Relaxed structures: MgSn2ZnO4

One point defect at a time was put into MgSn2ZnO4: O vacancy (site 1 of 4); Zn vacancy; Mg-on-Sn antisite (site 1 of 2). The perfect cell has 32 atoms. Its lattice was held, and the atoms relaxed.

A neutral O vacancy (site 1 of 4) in MgSn2ZnO4 (Pm), 32-atom cell, relaxed in r2SCAN+D3(BJ):
31
Lattice="0 -8.055 0 2.6533 4.0275 6.3886 -8.1475 -4.0275 0.8214" pbc="T T T"
O -0.748 -8.074 0.547
O -0.748 -4.009 0.547
Mg -0.625 -6.041 0.553
Mg -0.64 -2.014 0.591
O -4.807 -8.055 0.926
Mg -4.699 -6.041 0.915
O -4.807 -4.028 0.926
Mg -4.714 -10.069 0.998
O -2.626 -6.041 1.397
Zn -2.794 -8.05 1.488
Zn -2.794 -4.033 1.488
O -2.633 -2.014 1.461
O -6.713 -6.041 1.711
Zn -6.848 -8.051 1.842
Zn -6.848 -4.031 1.842
O -6.721 -10.069 1.851
Sn -1.429 -6.041 3.496
O -2.413 -4.047 3.487
Sn -1.448 -2.014 3.49
O -2.413 0.019 3.487
O -6.545 -7.94 3.823
O -6.545 -4.142 3.823
Sn -5.52 -6.041 3.859
Sn -5.655 -2.014 4.033
Sn 0.725 -4.015 4.938
Sn 0.725 -0.012 4.938
O 1.683 -2.014 4.962
O -2.437 -2.014 5.331
O -2.39 -6.041 5.369
Sn -3.39 -4.037 5.37
Sn -3.39 0.01 5.37

A neutral O vacancy (site 1 of 4) in MgSn2ZnO4 (Pm), 32-atom cell, relaxed in rVV10:
31
Lattice="0 -8.2465 0 2.7074 4.1233 6.7167 -8.0641 -4.1233 0.76" pbc="T T T"
Mg -0.631 -6.185 0.515
O -0.739 -8.268 0.556
O -0.739 -4.102 0.556
Mg -0.647 -2.062 0.621
Mg -4.649 -6.185 0.845
Mg -4.654 -10.308 0.89
O -4.769 -8.248 0.894
O -4.769 -4.122 0.894
O -2.593 -6.185 1.437
O -2.609 -2.062 1.442
Zn -2.759 -8.247 1.6
Zn -2.759 -4.123 1.6
O -6.638 -6.185 1.693
O -6.643 -10.308 1.857
Zn -6.754 -8.235 1.9
Zn -6.754 -4.135 1.9
Sn -1.353 -6.185 3.633
O -2.354 -4.139 3.618
O -2.354 0.016 3.618
Sn -1.335 -2.062 3.652
O -6.449 -8.126 3.915
O -6.449 -4.244 3.915
Sn -5.394 -6.185 3.969
Sn -5.546 -2.062 4.071
Sn 0.785 -4.139 5.206
O 1.759 -2.062 5.226
Sn 0.785 0.016 5.206
O -2.304 -6.185 5.589
Sn -3.321 -4.121 5.591
O -2.315 -2.062 5.564
Sn -3.321 -0.003 5.591

A neutral O vacancy (site 1 of 4) in MgSn2ZnO4 (Pm), 32-atom cell, relaxed in r2SCAN+rVV10:
31
Lattice="0 -8.0595 0 2.6586 4.0297 6.3917 -8.1536 -4.0297 0.8177" pbc="T T T"
O -0.749 -8.077 0.549
O -0.749 -4.012 0.549
Mg -0.623 -6.045 0.553
Mg -0.639 -2.015 0.587
O -4.81 -8.059 0.924
Mg -4.701 -6.045 0.91
O -4.81 -4.03 0.924
Mg -4.715 -10.074 0.995
O -2.627 -6.045 1.394
Zn -2.797 -8.053 1.489
Zn -2.797 -4.036 1.489
O -2.634 -2.015 1.464
O -6.716 -6.045 1.707
O -6.725 -10.074 1.848
Zn -6.854 -8.056 1.841
Zn -6.854 -4.033 1.841
Sn -1.428 -6.045 3.495
O -2.413 -4.05 3.487
Sn -1.45 -2.015 3.486
O -2.413 0.021 3.487
O -6.548 -7.944 3.821
O -6.548 -4.146 3.821
Sn -5.521 -6.045 3.854
Sn -5.657 -2.015 4.028
Sn 0.726 -4.013 4.941
Sn 0.726 -0.017 4.941
O 1.689 -2.015 4.964
O -2.44 -2.015 5.329
O -2.387 -6.045 5.37
Sn -3.39 -4.041 5.372
Sn -3.39 0.011 5.372

A neutral Zn vacancy in MgSn2ZnO4 (Pm), 32-atom cell, relaxed in r2SCAN+D3(BJ):
31
Lattice="0 -8.055 0 2.6533 4.0275 6.3886 -8.1475 -4.0275 0.8214" pbc="T T T"
O -1.213 -8.055 0.23
Mg -0.538 -6.161 0.432
O -0.818 -4.027 0.424
Mg -0.538 -1.894 0.432
O -4.559 -4.027 0.835
O -4.589 -8.055 0.898
Mg -4.758 -10.078 0.983
Mg -4.758 -6.032 0.983
Zn -2.682 -4.027 1.494
Zn -2.74 -8.055 1.589
O -2.321 -6.028 1.703
O -2.321 -2.027 1.703
O -6.737 -9.977 1.792
O -6.737 -6.133 1.792
Zn -6.941 -8.055 1.856
Sn -1.514 -5.981 3.643
O -2.507 -4.027 3.581
Sn -1.514 -2.074 3.643
O -2.338 0 3.617
Sn -5.629 -5.859 3.687
Sn -5.629 -2.196 3.687
O -6.341 -8.055 3.791
O -6.685 -4.027 3.888
Sn 0.765 -4.027 4.693
O 1.662 -2.039 4.83
O 1.662 2.039 4.83
Sn 0.682 0 4.97
O -2.542 -6.006 5.425
O -2.542 -2.049 5.425
Sn -3.493 -4.027 5.458
Sn -3.439 0 5.548

A neutral Zn vacancy in MgSn2ZnO4 (Pm), 32-atom cell, relaxed in rVV10:
31
Lattice="0 -8.2465 0 2.7074 4.1233 6.7167 -8.0641 -4.1233 0.76" pbc="T T T"
O -1.129 -8.247 0.259
Mg -0.53 -6.291 0.448
Mg -0.53 -1.955 0.448
O -0.792 -4.123 0.451
O -4.531 -4.123 0.81
Mg -4.709 -10.324 0.889
O -4.558 -8.247 0.851
Mg -4.709 -6.169 0.889
Zn -2.706 -8.247 1.642
Zn -2.659 -4.123 1.563
O -2.334 -6.177 1.732
O -2.334 -2.069 1.732
O -6.637 -10.201 1.8
O -6.637 -6.292 1.8
Zn -6.823 -8.247 1.937
Sn -1.449 -6.121 3.731
O -2.477 -4.123 3.69
Sn -1.449 -2.126 3.731
O -2.298 0 3.721
Sn -5.524 -5.971 3.766
Sn -5.524 -2.276 3.766
O -6.216 -8.247 3.922
O -6.622 -4.123 4.039
Sn 0.895 -4.123 4.993
O 1.737 -2.102 5.124
O 1.737 2.102 5.124
Sn 0.701 0 5.273
O -2.437 -6.153 5.625
O -2.437 -2.093 5.625
Sn -3.411 -4.123 5.686
Sn -3.368 0 5.742

A neutral Zn vacancy in MgSn2ZnO4 (Pm), 32-atom cell, relaxed in r2SCAN+rVV10:
31
Lattice="0 -8.0595 0 2.6586 4.0297 6.3917 -8.1536 -4.0297 0.8177" pbc="T T T"
O -1.21 -8.059 0.234
Mg -0.536 -6.163 0.433
O -0.818 -4.03 0.429
Mg -0.536 -1.896 0.433
O -4.565 -4.03 0.832
O -4.592 -8.059 0.89
Mg -4.752 -10.083 0.98
Mg -4.752 -6.036 0.98
Zn -2.686 -4.03 1.493
Zn -2.743 -8.059 1.587
O -2.335 -6.031 1.697
O -2.335 -2.028 1.697
O -6.739 -9.981 1.79
O -6.739 -6.138 1.79
Zn -6.946 -8.059 1.856
Sn -1.517 -5.985 3.639
O -2.509 -4.03 3.58
Sn -1.517 -2.075 3.639
O -2.34 0 3.615
Sn -5.632 -5.862 3.684
Sn -5.632 -2.197 3.684
O -6.344 -8.059 3.791
O -6.688 -4.03 3.887
Sn 0.771 -4.03 4.697
O 1.664 -2.04 4.833
O 1.664 2.04 4.833
Sn 0.685 0 4.975
O -2.54 -6.011 5.424
O -2.54 -2.049 5.424
Sn -3.491 -4.03 5.463
Sn -3.439 0 5.553

A neutral Mg-on-Sn antisite (site 1 of 2) in MgSn2ZnO4 (Pm), 32-atom cell, relaxed in r2SCAN+D3(BJ):
32
Lattice="0 -8.055 0 2.6533 4.0275 6.3886 -8.1475 -4.0275 0.8214" pbc="T T T"
O -0.802 -8.055 0.547
Mg -0.701 -6.052 0.532
Mg -0.701 -2.003 0.532
O -0.833 -4.027 0.554
O -4.722 -4.027 0.831
Mg -4.702 -10.068 0.943
Mg -4.702 -6.042 0.943
O -4.857 -8.055 0.976
Zn -2.814 -8.055 1.549
O -2.657 -6.064 1.461
Zn -2.77 -4.027 1.463
O -2.657 -1.991 1.461
O -6.751 -10.075 1.786
O -6.751 -6.034 1.786
Zn -6.916 -8.055 1.864
Zn -6.963 -4.027 1.898
Sn -1.44 -6.009 3.482
O -2.47 -4.027 3.475
Sn -1.44 -2.046 3.482
O -2.327 0 3.564
Sn -5.606 -6.055 3.844
O -6.535 -4.027 3.829
Sn -5.606 -2 3.844
O -6.581 -8.055 3.861
O 1.618 -2.006 4.933
O 1.618 2.006 4.933
Sn 0.663 -4.027 4.98
Mg 1.487 0 4.965
O -2.419 -5.999 5.351
Sn -3.385 -4.027 5.389
O -2.419 -2.056 5.351
Sn -3.381 0 5.397

A neutral Mg-on-Sn antisite (site 1 of 2) in MgSn2ZnO4 (Pm), 32-atom cell, relaxed in rVV10:
32
Lattice="0 -8.2465 0 2.7074 4.1233 6.7167 -8.0641 -4.1233 0.76" pbc="T T T"
O -0.782 -8.247 0.53
Mg -0.692 -6.195 0.485
O -0.803 -4.123 0.515
Mg -0.692 -2.051 0.485
O -4.711 -4.123 0.838
Mg -4.659 -10.307 0.872
O -4.814 -8.247 0.949
Mg -4.659 -6.186 0.872
O -2.62 -6.209 1.482
O -2.62 -2.038 1.482
Zn -2.773 -8.247 1.638
Zn -2.732 -4.123 1.552
O -6.669 -10.322 1.789
O -6.669 -6.171 1.789
Zn -6.822 -8.247 1.925
Zn -6.852 -4.123 1.977
Sn -1.333 -6.176 3.609
O -2.378 -4.123 3.593
Sn -1.333 -2.071 3.609
O -2.273 0 3.675
O -6.492 -8.247 3.965
Sn -5.499 -6.195 3.965
O -6.488 -4.123 3.975
Sn -5.499 -2.052 3.965
O 1.644 -2.025 5.198
Mg 1.495 0 5.225
O 1.644 2.025 5.198
Sn 0.689 -4.123 5.255
O -2.285 -6.153 5.575
Sn -3.28 -4.123 5.584
O -2.285 -2.093 5.575
Sn -3.295 0 5.616

A neutral Mg-on-Sn antisite (site 1 of 2) in MgSn2ZnO4 (Pm), 32-atom cell, relaxed in r2SCAN+rVV10:
32
Lattice="0 -8.0595 0 2.6586 4.0297 6.3917 -8.1536 -4.0297 0.8177" pbc="T T T"
O -0.803 -8.059 0.548
Mg -0.699 -6.055 0.531
Mg -0.699 -2.005 0.531
O -0.833 -4.03 0.555
O -4.723 -4.03 0.828
Mg -4.704 -10.073 0.94
Mg -4.704 -6.046 0.94
O -4.86 -8.059 0.974
Zn -2.817 -8.059 1.549
O -2.658 -6.068 1.462
Zn -2.771 -4.03 1.463
O -2.658 -1.992 1.462
O -6.754 -10.082 1.784
O -6.754 -6.037 1.784
Zn -6.921 -8.059 1.862
Zn -6.969 -4.03 1.896
Sn -1.44 -6.014 3.481
O -2.468 -4.03 3.475
Sn -1.44 -2.046 3.481
O -2.33 0 3.563
Sn -5.608 -6.059 3.841
O -6.538 -4.03 3.827
Sn -5.608 -2.001 3.841
O -6.585 -8.059 3.858
O 1.622 -2.008 4.935
O 1.622 2.008 4.935
Sn 0.666 -4.03 4.983
Mg 1.483 0 4.968
O -2.42 -6.003 5.35
Sn -3.386 -4.03 5.389
O -2.42 -2.056 5.35
Sn -3.382 0 5.4
